Relaxed structures: Fe

In pure Fe, every Fe atom was replaced by Cu, Rh or Pt. Each began in the structure of Fe, and the atoms and the lattice relaxed within its symmetry.

Fe (Fm-3m), relaxed in PBE (Quantum ESPRESSO) (doubtful):
{"group": "Fm-3m", "cell": {"a": 3.447}, "sites": [["Fe", "4a", 0, 0, 0]]}
